Computed properties of Cs2ZrBrI5 (I4mm)

Cs2ZrBrI5 was built from Cs2SnBrI5 (I4mm; itself made from Cs2SnI6 by substitution) by replacing Sn by Zr.

LDA: plane-wave DFT (our DFT code), gave the structure
HSEsol: hybrid DFT (our DFT code), at the LDA geometry
PET-OMAD-S: machine-learned potential, relaxed for itself

Computing times, on virtual CPUs of a shared Intel Xeon (Granite Rapids) server
Method | k-points | One run
LDA (our DFT code) | 6×6×6 | 4.1 min on 1 CPU
r2SCAN+D3(BJ)-ATM (our DFT code) | 6×6×6 | 2 min on 2 CPUs
HSEsol (our DFT code) | 3×3×3 | 3.7 min on 2 CPUs
PET-OMAD-S | n/a | under 1 s on 1 CPU
One run is the wall time to compute the 9-atom cell from scratch, at fixed geometry with those k-points, plus any analysis of its bands, orbitals and charges, which differs between methods.

Spin-orbit coupling is left out of the properties listed below, though the crystal holds I. The formation energy's elemental references include the Br2 molecule and the I2 molecule.

data_Cs2ZrBrI5
_symmetry_space_group_name_H-M 'I4mm'
_symmetry_Int_Tables_number 107
_cell_length_a 7.935
_cell_length_b 7.935
_cell_length_c 10.995
_cell_angle_alpha 90
_cell_angle_beta 90
_cell_angle_gamma 90
loop_
_atom_site_label
_atom_site_fract_x
_atom_site_fract_y
_atom_site_fract_z
Br1 0 0 0.7591
Zr1 0 0 0.9936
I1 0.2481 0.2481 0.4995
I2 0 0 0.2506
Cs1 0 0.5 0.2494

Zr has 1 Br at 2.58 and 5 I at 2.83 Å.

At 0 K, LDA finds a vibration that is very soft or unstable.

Property | Method and value
Band gap (eV) | LDA gives 1.46, HSEsol gives 2.38
Formation energy (eV/atom) | LDA gives −1.685, PET-OMAD-S gives −1.486
Volume per atom (Å³) | LDA gives 38.46, PET-OMAD-S gives 41.38
Highest TO phonon at Γ (cm⁻¹) | LDA gives 220, PET-OMAD-S gives 214

In LDA the gap is nearly direct; the valence edge is mainly I p; the conduction edge is mainly Zr d. PBE in the program VASP disagrees on the volume per atom, giving 47.05 Å³.